Crystal record: La2InGe3Al4 (Amm2)

La2InGe3Al4 was built from LaGa2Al2 (I4/mmm) by replacing 25% of the Ga by In in an ordered pattern, then replacing Ga by Ge.

Method
We optimised the atoms and lattice with plane-wave PBEsol in our DFT code, keeping the symmetry. For comparison we relaxed it with the hybrid HSE06 (our DFT code), the machine-learned potential MACE-MPA-0 and r2SCAN (our DFT code).

Computing times, on virtual CPUs of a shared AMD EPYC server
Method | k-points | One run
PBEsol (our DFT code) | 5×6×6 | 41 s on 1 CPU
r2SCAN (our DFT code) | 5×6×6 | 43 s on 1 CPU
HSE06 (our DFT code) | 5×6×6 | 67 s on 6 CPUs
MACE-MPA-0 | n/a | under 1 s on 1 CPU
One run is the wall time to compute the 10-atom cell from scratch, at fixed geometry with those k-points, plus any analysis of its bands, orbitals and charges, which differs between methods.

HSE06 tends to make a metal's bands too wide and its moments too large, so a GGA is often nearer to measurement. The density of states is a broadened average over interpolated bands, and can be 20% or more from the value at the Fermi level itself.

Structure
The crystal is orthorhombic (Amm2). Its primitive cell in extended XYZ format, in Å:
10
Lattice="0 0 -5.9924 0 -6.0103 0 -5.8189 3.0052 0" pbc="T T T"
Al -2.882 -1.537 -4.439
Al -2.882 -4.473 -1.553
Al -2.882 -4.473 -4.439
Al -2.882 -1.537 -1.553
In -4.463 0 0
Ge -4.499 -3.005 -2.996
Ge -1.317 0 -2.996
Ge -1.389 -3.005 0
La -0.033 0 0
La -0.047 -3.005 -2.996

Properties
Property | PBEsol | HSE06 | MACE-MPA-0 | r2SCAN
Formation energy (eV/atom) | −0.390 | −0.395 | −0.361 | −0.399
Volume per atom (Å³) | 20.96 | 21.45 | 22.13 | 21.50
Bulk modulus (GPa) | 71 | n/a | n/a | 67
Density of states at E_F (states/eV per atom) | 0.47 | 0.38 | n/a | 0.39
Shear modulus (GPa) | 14 | n/a | n/a | 15
Debye temperature from elasticity (K) | 194 | n/a | n/a | 202
Highest phonon at Γ (cm⁻¹) | 304 | 302 | 309 | 305

It has no band gap in PBEsol. It has none in HSE06 either. PBEsol in the program GPAW has no result, as it didn't converge within the allowed steps.

Stability
At 0 K, PBEsol finds no imaginary vibration at the zone centre, though MACE-MPA-0 finds almost no stiffness against one strain.